Relaxed structures: Hf2S

In Hf2S, one S atom in 8 was replaced by N, O or P. All runs used one cell of 24 atoms, in which the atoms and the lattice relaxed.

N substituting for S in Hf2S (P63/mmc), 1 in 8, relaxed in PBE (VASP):
{"group": "P-6m2", "cell": {"a": 6.734, "c": 11.631}, "sites": [["Hf", "2h", "1/3", "2/3", 0.3494], ["Hf", "2i", "2/3", "1/3", 0.1572], ["Hf", "6n", 0.1664, 0.3328, 0.1504], ["Hf", "6n", 0.3125, 0.1562, 0.3604], ["N", "1b", 0, 0, 0.5], ["S", "1a", 0, 0, 0], ["S", "3j", 0.5023, 0.0047, 0], ["S", "3k", 0.0039, 0.5019, 0.5]]}

O substituting for S in Hf2S (P63/mmc), 1 in 8, relaxed in PBE (VASP):
{"group": "P-6m2", "cell": {"a": 6.725, "c": 11.66}, "sites": [["Hf", "2h", "1/3", "2/3", 0.3503], ["Hf", "2i", "2/3", "1/3", 0.1553], ["Hf", "6n", 0.1666, 0.3332, 0.1504], ["Hf", "6n", 0.3189, 0.1594, 0.3572], ["O", "1b", 0, 0, 0.5], ["S", "1a", 0, 0, 0], ["S", "3j", 0.5017, 0.0035, 0], ["S", "3k", 0.0026, 0.5013, 0.5]]}
